Relaxed structures from a DFT study of B on O's site in SnO2 (P42/mnm)

They can include metastable forms and reference structures, such as a clean host or a free molecule. Learned potentials proposed many of the starting structures, and made any amorphous part.

A periodic cell (BO47Sn24, charge +3), relaxed in DD-RSH-CAM:
72
Lattice="9.5187 0 0 0 9.5187 0 0 0 9.6027" pbc="T T T"
O 1.463 6.132 0.027
O 8.089 8.095 0.026
Sn 2.541 2.287 1.426
Sn 6.977 2.363 1.498
O 3.924 0.851 1.566
O 5.67 3.844 1.57
O 8.63 5.633 1.605
O 3.872 5.66 1.571
Sn 2.431 7.114 1.574
Sn 7.13 7.1 1.579
O 0.937 8.632 1.617
O 5.711 8.562 1.579
O 8.815 1.259 1.667
O 0.691 3.473 1.681
B 0 2.366 2.397
O 6.274 1.446 3.149
O 1.08 1.642 3.125
O 8.408 3.072 3.102
O 3.268 3.233 3.091
Sn 4.764 4.745 3.171
O 1.497 6.233 3.172
O 6.245 6.188 3.184
O 3.314 8.034 3.179
O 8.06 8.005 3.173
Sn 4.788 9.462 3.183
Sn 0.022 4.91 3.255
Sn 0.008 9.331 3.277
O 3.8 0.912 4.725
O 5.754 3.794 4.717
O 8.589 0.822 4.796
Sn 7.15 2.279 4.804
Sn 2.398 2.432 4.755
O 0.958 3.894 4.773
O 3.869 5.622 4.769
O 8.573 5.669 4.811
Sn 2.452 7.106 4.806
Sn 7.11 7.128 4.805
O 0.991 8.573 4.823
O 5.688 8.604 4.784
O 1.48 1.488 6.34
O 8.09 3.247 6.345
O 3.348 3.303 6.336
O 6.216 1.421 6.387
Sn 0.008 4.738 6.399
Sn 4.836 4.737 6.358
O 1.478 6.184 6.383
O 6.247 6.208 6.386
O 3.32 8.027 6.391
O 8.093 8.054 6.387
Sn 0.042 9.508 6.412
Sn 4.731 9.506 6.374
Sn 2.449 2.414 7.911
O 3.876 5.665 7.946
O 3.826 0.889 7.994
O 8.688 0.946 8.027
Sn 7.157 2.36 7.955
O 0.896 3.778 8.019
O 5.71 3.818 7.964
O 8.61 5.676 7.98
Sn 2.395 7.071 7.983
Sn 7.175 7.158 7.975
O 0.979 8.586 7.997
O 5.691 8.568 7.957
O 6.247 1.377 9.54
O 3.34 3.345 9.513
Sn 4.8 4.805 9.538
O 8 3.3 9.584
Sn 9.455 4.742 9.563
O 6.279 6.213 9.568
O 3.292 8.017 9.577
Sn 4.793 9.421 9.551
Sn 0.064 9.471 9.572

A periodic cell (BO47Sn24, charge +1), relaxed in DD-RSH-CAM:
72
Lattice="9.5187 0 0 0 9.5187 0 0 0 9.6027" pbc="T T T"
O 6.336 1.396 0.005
O 1.48 6.146 0.015
Sn 2.786 2.316 1.432
O 4.086 0.852 1.54
Sn 7.186 7.135 1.546
O 9.043 1.367 1.636
Sn 7.107 2.462 1.583
O 5.619 3.819 1.562
O 3.863 5.673 1.57
O 8.636 5.709 1.585
Sn 2.398 7.125 1.58
O 5.711 8.501 1.562
O 0.945 8.647 1.607
O 0.573 3.624 1.791
B 0.634 2.208 2.069
O 6.309 1.388 3.13
O 3.336 3.277 3.162
O 7.945 3.377 3.233
Sn 4.78 4.776 3.188
O 1.456 6.205 3.167
O 6.266 6.19 3.168
O 3.316 8.043 3.171
O 8.035 8.057 3.16
Sn 4.836 9.444 3.177
Sn 9.502 9.404 3.238
O 1.044 1.668 3.35
Sn 9.428 4.841 3.276
O 3.825 0.916 4.703
O 8.502 0.817 4.772
Sn 7.122 2.349 4.787
Sn 2.386 2.444 4.777
O 5.644 3.793 4.776
O 0.925 3.906 4.806
O 3.853 5.657 4.777
O 8.588 5.726 4.846
Sn 2.403 7.101 4.78
Sn 7.098 7.115 4.8
O 0.938 8.552 4.77
O 5.678 8.575 4.786
O 1.447 1.425 6.272
Sn 9.499 9.497 6.337
Sn 4.732 0.001 6.355
O 6.186 1.454 6.372
O 3.269 3.265 6.414
O 8.062 3.285 6.37
Sn 0.007 4.746 6.416
Sn 4.766 4.714 6.382
O 1.503 6.162 6.38
O 6.225 6.187 6.39
O 3.31 8.042 6.361
O 8.055 8.04 6.355
O 8.596 0.912 7.912
O 0.921 8.485 7.868
O 5.716 8.558 7.933
O 3.882 0.865 7.997
Sn 2.29 2.247 7.97
Sn 7.146 2.359 7.965
O 0.871 3.8 8.038
O 5.713 3.831 7.973
O 3.884 5.695 7.962
O 8.624 5.705 7.99
Sn 2.403 7.09 7.964
Sn 7.192 7.155 7.968
Sn 0.196 0.027 9.443
O 3.39 3.326 9.449
Sn 4.804 4.805 9.542
Sn 4.873 9.418 9.535
O 8.012 3.346 9.577
Sn 9.472 4.769 9.586
O 6.289 6.217 9.563
O 3.286 8.049 9.572
O 8.123 8.141 9.588

A periodic cell (BO47Sn24, net moment 1 μB), relaxed in DD-RSH-CAM:
72
Lattice="9.5187 0 0 0 9.5187 0 0 0 9.6027" pbc="T T T"
O 3.867 0.93 1.593
Sn 7.137 2.373 1.609
Sn 2.486 2.485 1.641
O 0.933 3.869 1.595
O 5.708 3.864 1.61
O 3.863 5.704 1.61
O 8.586 5.674 1.601
Sn 2.375 7.135 1.609
Sn 7.121 7.12 1.627
O 5.678 8.588 1.602
O 8.497 0.855 1.655
O 0.861 8.501 1.654
Sn 0.006 0.004 3.201
Sn 4.76 -0.001 3.204
O 1.477 1.475 3.197
O 6.187 1.484 3.212
O 3.331 3.328 3.238
O 8.069 3.295 3.2
Sn 0 4.759 3.204
Sn 4.786 4.784 3.209
O 1.482 6.189 3.212
O 6.225 6.225 3.217
O 8.053 8.048 3.206
O 3.298 8.066 3.2
O 3.832 0.919 4.799
O 8.599 0.917 4.798
Sn 2.36 2.359 4.799
Sn 7.143 2.38 4.799
O 0.922 3.833 4.799
O 5.704 3.862 4.799
O 3.861 5.701 4.798
O 8.602 5.676 4.799
Sn 2.381 7.141 4.799
Sn 7.155 7.153 4.799
O 0.921 8.599 4.799
O 5.68 8.602 4.799
Sn 0.006 0.005 6.396
O 1.475 1.477 6.401
O 6.189 1.483 6.385
O 3.331 3.328 6.36
O 8.07 3.294 6.397
Sn 0.001 4.758 6.394
Sn 4.786 4.785 6.388
O 1.483 6.189 6.386
O 6.225 6.225 6.381
O 8.052 8.049 6.392
O 3.298 8.066 6.397
Sn 4.761 9.517 6.393
O 8.498 0.857 7.942
O 0.86 8.5 7.944
O 3.869 0.93 8.003
Sn 7.137 2.373 7.989
Sn 2.487 2.484 7.957
O 0.933 3.868 8.004
O 5.708 3.864 7.987
O 3.863 5.704 7.987
O 8.587 5.674 7.996
Sn 2.375 7.135 7.989
Sn 7.122 7.12 7.97
O 5.678 8.587 7.996
B 1.366 1.373 9.6
O 6.216 1.468 9.6
O 8.098 3.264 9.6
O 3.391 3.387 9.6
Sn 4.804 4.803 9.6
Sn 9.511 4.78 9.6
O 1.467 6.217 9.6
O 6.226 6.227 9.6
O 7.998 7.994 9.6
O 3.269 8.093 9.6
Sn 9.378 9.378 9.6
Sn 4.781 9.51 9.6

A periodic cell (BO47Sn24, charge -1), relaxed in DD-RSH-CAM:
72
Lattice="9.5187 0 0 0 9.5187 0 0 0 9.6027" pbc="T T T"
O 3.922 0.915 1.61
Sn 2.417 2.418 1.629
Sn 7.143 2.376 1.611
O 0.92 3.926 1.612
O 5.722 3.868 1.615
O 3.868 5.719 1.615
O 8.576 5.69 1.599
Sn 2.377 7.142 1.611
Sn 7.127 7.126 1.62
O 5.693 8.577 1.599
O 8.485 0.851 1.67
O 0.857 8.488 1.669
Sn 0.001 -0.001 3.208
Sn 4.774 0 3.203
O 6.2 1.486 3.217
O 3.309 3.306 3.212
O 8.07 3.303 3.206
Sn 0 4.774 3.204
Sn 4.768 4.767 3.202
O 1.485 6.202 3.217
O 6.215 6.216 3.215
O 8.045 8.04 3.212
O 3.307 8.067 3.206
O 1.452 1.452 3.263
O 3.854 0.922 4.798
O 8.571 0.899 4.798
Sn 2.363 2.361 4.799
Sn 7.147 2.382 4.799
O 0.925 3.855 4.799
O 5.688 3.851 4.799
O 3.85 5.684 4.799
O 8.596 5.68 4.799
Sn 2.383 7.145 4.799
Sn 7.143 7.141 4.799
O 0.902 8.571 4.799
O 5.684 8.597 4.799
O 1.452 1.452 6.335
Sn 0.001 0 6.39
O 6.2 1.485 6.38
O 3.309 3.306 6.386
O 8.07 3.303 6.392
Sn 0.001 4.773 6.394
Sn 4.768 4.767 6.396
O 1.485 6.2 6.381
O 6.215 6.216 6.382
O 8.044 8.041 6.385
O 3.307 8.066 6.392
Sn 4.775 9.518 6.394
O 8.486 0.852 7.927
O 0.856 8.486 7.928
O 3.925 0.916 7.986
Sn 2.42 2.415 7.969
Sn 7.143 2.376 7.987
O 0.919 3.924 7.988
O 5.722 3.869 7.982
O 3.868 5.718 7.982
O 8.576 5.69 7.998
Sn 2.377 7.142 7.987
Sn 7.127 7.125 7.977
O 5.694 8.577 7.999
B 1.413 1.417 9.6
O 6.232 1.472 9.6
O 8.105 3.267 9.6
O 3.403 3.398 9.6
Sn 0 4.79 9.6
Sn 4.791 4.79 9.6
O 1.471 6.233 9.6
O 6.223 6.224 9.6
O 8.022 8.018 9.6
O 3.272 8.1 9.6
Sn 9.423 9.422 9.6
Sn 4.791 9.517 9.6

A periodic cell (BO47Sn24, charge +2, net moment 1 μB), relaxed in DD-RSH-CAM:
72
Lattice="9.5187 0 0 0 9.5187 0 0 0 9.6027" pbc="T T T"
O 1.467 6.119 0.028
Sn 2.557 2.292 1.383
Sn 6.982 2.35 1.505
O 3.97 0.84 1.566
O 5.69 3.849 1.569
O 8.622 5.65 1.606
O 3.873 5.658 1.56
Sn 2.426 7.114 1.579
Sn 7.143 7.101 1.567
O 5.726 8.549 1.571
O 0.95 8.573 1.666
O 8.777 1.323 1.818
O 0.631 3.523 1.771
B 9.487 2.401 2.502
O 3.278 3.229 3.09
O 6.251 1.457 3.159
O 1.042 1.676 3.232
O 8.371 3.132 3.202
Sn 4.757 4.741 3.162
O 1.521 6.211 3.183
O 6.24 6.186 3.175
O 3.342 8.014 3.183
O 8.048 8.008 3.169
Sn 4.795 9.459 3.18
Sn 0.017 4.925 3.269
Sn 0 9.348 3.251
O 3.782 0.899 4.716
O 5.752 3.809 4.714
O 8.548 0.799 4.786
Sn 7.146 2.292 4.8
Sn 2.385 2.43 4.755
O 0.97 3.913 4.797
O 3.878 5.625 4.765
O 8.574 5.684 4.827
Sn 2.452 7.104 4.803
Sn 7.105 7.128 4.795
O 0.991 8.57 4.8
O 5.686 8.606 4.784
O 1.48 1.487 6.35
O 3.355 3.299 6.335
O 8.086 3.257 6.342
O 6.17 1.449 6.368
Sn 0.013 4.731 6.408
Sn 4.837 4.729 6.352
O 1.495 6.158 6.372
O 6.238 6.206 6.381
O 3.332 8.02 6.381
O 8.083 8.028 6.359
Sn 0.028 9.499 6.369
Sn 4.719 9.514 6.365
O 8.595 0.898 7.904
Sn 7.159 2.344 7.94
Sn 2.46 2.42 7.914
O 5.742 3.83 7.95
O 3.89 5.676 7.934
O 0.958 8.504 7.899
O 5.69 8.57 7.945
O 3.815 0.877 7.998
O 0.902 3.771 8.038
O 8.61 5.658 7.986
Sn 2.396 7.055 7.968
Sn 7.183 7.156 7.959
O 6.245 1.377 9.535
O 3.41 3.368 9.467
Sn 4.823 4.811 9.526
Sn 4.8 9.414 9.55
Sn 0.107 9.451 9.5
O 8.012 3.28 9.583
Sn 9.455 4.731 9.584
O 6.277 6.213 9.555
O 3.287 8.013 9.567
O 8.095 8.061 9.6

A periodic cell (BO47Sn24, charge +4, net moment 1 μB), relaxed in HSE06:
72
Lattice="9.5187 0 0 0 9.5187 0 0 0 9.6027" pbc="T T T"
O 1.453 6.146 0.016
O 8.048 8.07 0.014
Sn 6.986 2.375 1.487
O 3.84 0.862 1.553
O 8.858 1.243 1.606
Sn 2.65 2.434 1.553
O 0.771 3.427 1.573
O 5.633 3.827 1.567
O 3.846 5.637 1.566
O 8.62 5.622 1.595
Sn 2.435 7.122 1.56
Sn 7.113 7.105 1.575
O 5.699 8.593 1.574
O 0.966 8.666 1.567
B 0.047 2.362 2.322
O 8.459 3.074 3.026
O 6.275 1.454 3.134
O 1.15 1.657 3.063
O 8.077 8.018 3.149
O 3.314 3.312 3.184
Sn 4.799 4.795 3.183
O 1.486 6.246 3.159
O 6.251 6.218 3.182
O 3.317 8.037 3.168
Sn 0.038 9.335 3.249
Sn 4.778 9.473 3.178
Sn 0 4.934 3.256
O 3.781 0.922 4.711
O 5.795 3.822 4.712
O 8.617 0.85 4.759
Sn 7.151 2.279 4.795
Sn 2.383 2.434 4.774
O 0.946 3.895 4.753
O 3.881 5.647 4.775
O 8.548 5.679 4.813
Sn 2.453 7.111 4.801
Sn 7.122 7.169 4.802
O 1.012 8.594 4.812
O 5.694 8.631 4.778
O 1.467 1.499 6.34
O 8.099 3.242 6.338
O 3.365 3.318 6.318
Sn 0.045 0.001 6.398
Sn 4.717 0.002 6.368
O 6.207 1.428 6.382
Sn 0 4.743 6.391
Sn 4.849 4.747 6.352
O 1.461 6.195 6.374
O 6.239 6.228 6.374
O 3.318 8.039 6.39
O 8.1 8.077 6.387
Sn 2.459 2.447 7.872
Sn 7.154 2.368 7.95
O 3.856 5.648 7.943
O 5.685 8.587 7.944
O 3.785 0.903 8.004
O 8.703 0.967 8.034
O 0.897 3.767 8.014
O 5.695 3.813 7.97
O 8.598 5.681 7.967
Sn 2.393 7.075 7.973
Sn 7.148 7.152 7.956
O 0.996 8.618 8.003
O 6.242 1.376 9.535
O 3.293 3.328 9.518
Sn 4.796 4.814 9.534
Sn 9.459 4.753 9.547
Sn 4.78 9.434 9.541
O 7.998 3.316 9.577
O 6.259 6.217 9.565
O 3.308 8.012 9.564
Sn 9.505 9.412 9.554

A periodic cell (BO47Sn24, charge +4, net moment 1 μB), relaxed in DD-RSH-CAM:
72
Lattice="9.5187 0 0 0 9.5187 0 0 0 9.6027" pbc="T T T"
O 1.458 6.151 0.014
O 8.039 8.057 0.012
Sn 6.994 2.382 1.489
O 3.853 0.87 1.559
O 8.859 1.249 1.611
Sn 2.653 2.437 1.556
O 0.777 3.42 1.575
O 5.642 3.837 1.569
O 3.853 5.639 1.565
O 8.631 5.618 1.595
Sn 2.434 7.12 1.56
Sn 7.11 7.103 1.576
O 5.693 8.591 1.574
O 0.942 8.657 1.568
B 0.05 2.362 2.32
O 8.471 3.076 3.019
O 6.284 1.465 3.136
O 1.145 1.657 3.063
O 8.068 8.02 3.149
O 3.31 3.306 3.186
Sn 4.797 4.793 3.184
O 1.492 6.243 3.158
O 6.253 6.218 3.182
O 3.309 8.042 3.167
Sn 0.028 9.34 3.249
Sn 4.779 9.475 3.179
Sn 0.007 4.932 3.257
O 3.787 0.922 4.711
O 5.788 3.825 4.715
O 8.613 0.85 4.764
Sn 7.143 2.278 4.805
Sn 2.386 2.436 4.781
O 0.944 3.894 4.755
O 3.888 5.654 4.773
O 8.558 5.682 4.811
Sn 2.451 7.112 4.8
Sn 7.125 7.169 4.802
O 0.998 8.59 4.807
O 5.69 8.628 4.775
O 1.47 1.496 6.34
O 8.096 3.241 6.341
O 3.364 3.324 6.316
O 6.21 1.426 6.387
Sn 0.003 4.745 6.389
Sn 4.843 4.751 6.354
O 1.468 6.195 6.373
O 6.239 6.227 6.37
O 3.314 8.041 6.387
O 8.091 8.073 6.388
Sn 0.042 9.516 6.396
Sn 4.721 9.517 6.367
Sn 2.47 2.454 7.862
O 3.861 5.652 7.948
O 5.679 8.584 7.949
O 3.8 0.907 7.998
O 8.691 0.947 8.034
Sn 7.151 2.367 7.953
O 0.907 3.78 8.009
O 5.697 3.82 7.967
O 8.596 5.677 7.964
Sn 2.396 7.077 7.97
Sn 7.141 7.146 7.954
O 0.98 8.606 7.998
O 6.239 1.387 9.541
O 3.302 3.317 9.518
Sn 4.797 4.811 9.534
Sn 9.462 4.756 9.54
Sn 4.78 9.44 9.542
O 8.004 3.313 9.572
O 6.259 6.215 9.568
O 3.3 8.019 9.566
Sn 9.493 9.392 9.551
